Crystal record: Mn3FeGe2O8 (Imma)

The starting structure is that of Mn2GeO4 (Imma), with the Mn on one of its sites replaced by Fe.

VASP relaxed the atoms and the lattice in PBE+U, with PBE PAW potentials (O, Mn_pv, Fe_pv, Ge_d), a 520 eV cutoff, Gaussian smearing of 0.05 eV, U = 3.9 eV on Mn d, U = 5.3 eV on Fe d and 4×4×4 k-points along the computed cell's own vectors. r2SCAN was run once at that geometry, with no U, from the same starting spins. The spins are collinear and spin–orbit coupling is left out, so no moment has an orbital part. An atom's moment is the part within a sphere round it, so the atoms' moments needn't add up to the cell's. In a test, such moments on V to Ni lay typically 0.2 to 0.4 μB from measured ordered moments. In a test, a search of spin orders like the one below ended with antiparallel spins for three in four known antiferromagnets, and with parallel ones for seven in eight ferromagnets.

Computing times, on virtual CPUs of a shared server
Method | k-points | Work | Runs | Total CPU time
PBE+U (VASP) | 4×4×4 | 1 cell of 28 atoms, relaxed | 6 | 12 h
r2SCAN (VASP) | 4×4×4 | 1 cell of 28 atoms, fixed geometry | 1 | 2.7 h
A total includes any relaxation, mostly from another method's geometry, and further runs for band edges, spin states, other properties or references, whose cells and meshes can differ.

The PBE+U formation energy is against the pure elements, each relaxed by the same method but with no U on Mn or Fe. It includes the fitted corrections of Wang et al. (2021) that the Materials Project uses: −0.687 eV for each O, −1.668 eV for each Mn and −2.256 eV for each Fe. In a test on known compounds, such values lay typically 0.05 eV per atom from measured enthalpies, and over 0.18 in one case of ten. It doesn't show whether the crystal is stable against other compounds.

The crystal is orthorhombic (Imma). Its 28-atom cell in extended XYZ format, in Å:
28
Lattice="-3.0331 6.1114 4.4278 3.0331 -6.1114 4.4278 3.0331 6.1114 -4.4278" pbc="T T T"
O 1.478 -1.479 4.384
O 1.478 1.479 4.472
O 1.555 1.479 -0.044
O -1.478 4.632 4.472
O 1.555 7.591 0.044
O 1.555 4.632 -0.044
O 1.478 4.632 4.472
O 4.511 1.479 -0.044
O 3.033 -0.099 2.217
O 0 6.21 2.211
O 0 0.099 6.645
O 3.033 6.013 -2.217
O 0 3.056 1.9
O 3.033 3.056 2.528
O 3.033 3.056 -1.951
O 0 3.056 6.379
Mn 3.033 -3.056 4.159
Mn 0 9.167 0.269
Mn 1.517 1.559 2.214
Mn -1.517 4.553 2.214
Mn 1.517 7.67 -2.214
Mn 1.517 4.553 2.214
Fe 0 0 0
Fe 0 6.111 0
Ge 0 1.442 5.473
Ge 3.033 4.669 -1.045
Ge 3.033 -1.442 1.045
Ge 0 7.554 3.383

Spin moments in μB, in the same order of atoms:
PBE+U: 0.01 0.01 0.01 0.01 −0.02 −0.02 −0.02 −0.02 −0.01 −0.01 −0.01 −0.01 0.02 0.02 0.00 0.00 4.62 4.62 4.61 4.61 −4.60 −4.60 −3.74 −3.74 0.00 0.00 0.00 0.00
r2SCAN: 0.01 0.01 0.01 0.01 −0.04 −0.04 −0.04 −0.04 −0.03 −0.03 −0.03 −0.03 0.04 0.04 0.01 0.01 4.54 4.54 4.52 4.52 −4.50 −4.50 −3.64 −3.64 0.01 0.01 0.01 0.01

Property | Method and value
Net spin moment of the 28-atom cell | PBE+U gives 2.00 μB, r2SCAN gives 2.00 μB
Formation energy | PBE+U gives −2.030 eV/atom
Volume | PBE+U gives 11.73 Å³ per atom

In PBE+U the state given has antiparallel spins that don't cancel, and a gap at the computed k-points. Its spins started with sizes of 5 μB on Mn and 5 μB on Fe. The crystal was first relaxed from a start with parallel spins, and two other patterns of signs were then tried at that geometry. The lower lay 35 meV per atom of Fe or Mn below the first state, so it was relaxed in its turn and is the one given. The first had parallel spins, with a net moment of 38.00 μB for this cell. An order that wasn't tried may lie lower. The relaxation kept the symmetry of the atoms and their starting spins. Any distortions of under 0.02 Å were then averaged out.